Relaxed structures: CrNi2B3

In CrNi2B3, every Ni atom was replaced by Fe, Pd or Pt. Each began in the structure of CrNi2B3, and the atoms and the lattice relaxed within its symmetry.

CrPt2B3 (Amm2), held on the lattice of CrNi2B3, relaxed in PBEsol (VASP):
{"group": "Amm2", "cell": {"a": 8.794, "b": 2.951, "c": 7.39}, "sites": [["B", "2a", 0, 0, 0.5734], ["B", "2b", 0.5, 0, 0.4351], ["B", "4c", 0.1613, 0, 0.4354], ["B", "4c", 0.3207, 0, 0.5697], ["Cr", "4c", 0.157, 0, 0.1382], ["Pt", "2a", 0, 0, 0.8522], ["Pt", "2b", 0.5, 0, 0.1487], ["Pt", "4c", 0.3245, 0, 0.852]]}
